Computed properties of WMoRu3Co3 (Pm)

This crystal was derived from TaMoRu3Co3 (Pm; itself made from TaMoCo6 by substitution) by replacing Ta by W.

Method
PBE: plane-wave DFT, gave the structure
SevenNet-l3i5: machine-learned potential, relaxed for itself
r2SCAN: meta-GGA DFT, relaxed for itself

Computing times, on virtual CPUs of a shared Intel Xeon (Granite Rapids) server
Method | k-points | One run
PBE | 8×9×8 | 1.7 min on 6 CPUs
r2SCAN | 8×9×8 | 3.8 min on 2 CPUs
SevenNet-l3i5 | n/a | under 1 s on 1 CPU
One run is the wall time to compute the 8-atom cell from scratch, at fixed geometry with those k-points, plus any analysis of its bands, orbitals and charges, which differs between methods.

The density of states is a broadened average over interpolated bands, and can be 20% or more from the value at the Fermi level itself. The properties listed below are for a state with no moment on Co.

Structure
The crystal is monoclinic, Pm (No. 6), with a = 5.308 Å, b = 4.235 Å, c = 5.314 Å, β = 119.7°. Its sites are Co 1a (0.836, 0, 0.168), 1a (0.326, 0, 0.158), 1b (0.171, 1/2, 0.843); Mo 1a (0.330, 0, 0.670); Ru 1a (0.842, 0, 0.672), 1b (0.163, 1/2, 0.325), 1b (0.672, 1/2, 0.839); W 1b (0.660, 1/2, 0.326).

Properties
Formation energy (eV/atom): PBE gives −0.060, SevenNet-l3i5 gives −0.066, r2SCAN gives 0.040
Volume per atom (Å³): PBE gives 12.97, SevenNet-l3i5 gives 13.19, r2SCAN gives 12.68
Bulk modulus (GPa): SevenNet-l3i5 gives 273
Density of states at E_F (states/eV per atom): PBE gives 0.74, r2SCAN gives 0.60

It has no band gap in PBE, and the states at the Fermi level are mainly Co d and Ru d.

Stability
At 0 K, SevenNet-l3i5 finds no imaginary vibration in a supercell of 64 atoms.